Relaxed structures: Hf2Ta2NbC5

The amount of B in Hf2Ta2NbC5 was varied, by putting it in place of one C atom (next to 3 Nb and 3 Ta) in cells of 30 and 10 atoms. In each cell the atoms and the lattice relaxed.

Hf2Ta2NbC5 (R-3m), relaxed in r2SCAN (VASP):
{"group": "R-3m", "cell": {"a": 3.207, "c": 39.232}, "sites": [["C", "3b", 0, 0, 0.5], ["C", "6c", 0, 0, 0.0974], ["C", "6c", 0, 0, 0.3003], ["Hf", "6c", 0, 0, 0.2008], ["Nb", "3a", 0, 0, 0], ["Ta", "6c", 0, 0, 0.3984]]}

B substituting for C (next to 3 Nb and 3 Ta) in Hf2Ta2NbC5 (R-3m), 20% B, relaxed in r2SCAN (VASP):
10
Lattice="3.2233 0 0 -1.6117 -2.7915 0 0 1.861 -13.1589" pbc="T T T"
B 0 0 -11.869
Ta 1.612 0.93 -10.552
C 1.612 -0.93 -9.27
Hf 0 0 -7.911
C 0 -1.861 -6.564
Hf 1.612 -0.93 -5.232
C 0 0 -3.856
Ta 0 -1.861 -2.586
C 1.612 -0.93 -1.338
Nb 0 0 -0.036

B substituting for C (next to 3 Nb and 3 Ta) in Hf2Ta2NbC5 (R-3m), 20% B, relaxed in PBEsol (Quantum ESPRESSO):
10
Lattice="3.2037 0 0 -1.6018 -2.7745 0 0 1.8496 -13.0855" pbc="T T T"
B 0 0 -11.808
Ta 1.602 0.925 -10.49
C 1.602 -0.925 -9.229
Hf 0 0 -7.867
C 0 -1.85 -6.528
Hf 1.602 -0.925 -5.197
C 0 0 -3.828
Ta 0 -1.85 -2.57
C 1.602 -0.925 -1.321
Nb 0 0 -0.047
